Trigonal WMo3N4 from first principles

The starting structure is that of MoN (P6_3/mmc), with 1/4 of the Mo replaced by W in one ordered arrangement.

VASP relaxed the cell in LDA, with PBE PAW potentials (N, Mo_sv, W_sv), a 520 eV cutoff, Gaussian smearing of 0.1 eV. A copy was also relaxed with the machine-learned potential PET-MAD-S 1.6.

Computing times, on virtual CPUs of a shared server
Method | k-points | One run
LDA (VASP) | 16×16×4 | 3.1 min on 1 CPU
r2SCAN (VASP) | 16×16×4 | 3.3 min on 4 CPUs
PET-MAD-S 1.6 | n/a | under 1 s on 1 CPU
One run is the wall time to compute the 8-atom cell from scratch, at fixed geometry with those k-points, plus any analysis of its bands, orbitals and charges, which differs between methods.

The density of states is a broadened average over interpolated bands, and can be 20% or more from the value at the Fermi level itself.

The crystal is trigonal (P-3m1). Its primitive cell in POSCAR format:
WMo3N4
1.0
1.4105 -2.4431 0
1.4105 2.4431 0
0 0 11.3062
N Mo W
4 3 1
Direct
0.6667 0.3333 0.3719
0.3333 0.6667 0.6281
0.3333 0.6667 0.8711
0.6667 0.3333 0.1289
0 0 0.2514
0 0 0.7486
0 0 0.5
0 0 0

Method | Formation energy (eV/atom) | Bulk modulus (GPa) | Density of states within 0.4 eV of E_F (states/eV per atom)
LDA | −0.777 | n/a | 0.38
PET-MAD-S 1.6 | −0.435 | 281 | n/a

At 0 K, PET-MAD-S 1.6 finds it unstable, with imaginary vibration in a supercell of 32 atoms (down to 143i cm⁻¹).